Fe2Ir4Pt3 (C2/m)

Fe2Ir4Pt3 was modelled from Fe2Ir4Ni3 (C2/m) by replacing Ni by Pt.

Structure relaxed by PBEsol in our DFT code. Also run on that structure: the hybrid HSE06 (our DFT code) and r2SCAN (VASP). Relaxed separately: the machine-learned potential PET-OMat-S.

Computing times, on virtual CPUs of a shared AMD EPYC server
Method | k-points | One run
PBEsol (our DFT code) | 10×10×4 | 79 s on 2 CPUs
r2SCAN (VASP) | 10×10×4 | not given
HISS (our DFT code) | 10×10×4 | 2.2 min on 16 CPUs
HSE06 (our DFT code) | 10×10×4 | 90 s on 16 CPUs
PET-OMat-S | n/a | under 1 s on 1 CPU
PBEsol+DMFT (w2dynamics) | 10×10×4 | not given
One run is the wall time to compute the 9-atom cell from scratch, at fixed geometry with those k-points, plus any analysis of its bands, orbitals and charges, which differs between methods. DMFT's k-points and times are for primitive cells, which can have fewer atoms, and one run covers its bands and all the iterations of its loop.

HSE06 tends to make a metal's bands too wide and its moments too large, so a GGA is often nearer to measurement. The density of states is a broadened average over interpolated bands, and can be 20% or more from the value at the Fermi level itself. Bulk Fe2Ir4Pt3 was computed with parallel spins. At its relaxed geometry under PBEsol, the lower of two antiparallel starts ends about 30 meV per magnetic atom lower, so the moment, gap and stability given are not the ground state's.

The crystal is monoclinic (C2/m). Its primitive cell in extended XYZ format, in Å:
9
Lattice="4.2235 -1.9204 -0.0591 4.2235 1.9204 -0.0591 -2.3664 0 7.7131" pbc="T T T"
Fe 0.962 0 5.993
Fe 5.118 0 1.602
Pt 0 0 0
Pt 1.733 0 3.374
Pt 4.347 0 4.221
Ir 7.612 0 2.426
Ir -1.532 0 5.169
Ir 2.581 0 0.809
Ir 3.5 0 6.786

Property | Method and value
Formation energy (eV/atom) | PBEsol gives −0.014, PET-OMat-S gives −0.031
Spin moment per atom (μB) | PBEsol gives 0.64, HSE06 gives 0.98, r2SCAN gives 0.80
Volume per atom (Å³) | PBEsol gives 13.84, PET-OMat-S gives 14.10
Bulk modulus (GPa) | PET-OMat-S gives 214
Density of states at E_F (states/eV per atom) | PBEsol gives 1.10, HSE06 gives 0.55, r2SCAN gives 0.95

It has no band gap in PBEsol, and the states at the Fermi level are mainly Ir d, Fe d and Pt d. It has none in HISS or HSE06 either. Dynamical mean-field theory (PBEsol+DMFT in w2dynamics; U = 6.6 eV and J = 0.82 eV on Fe d) describes the paramagnet at 600 K. Such results depend on U and J. The paramagnet is a bad metal, in which d electrons of Fe scatter too strongly to form quasiparticles, so it has no mass enhancement. It has unscreened d moments of up to 2.1 μB.

At 0 K, PET-OMat-S finds no imaginary vibration in a supercell of 72 atoms.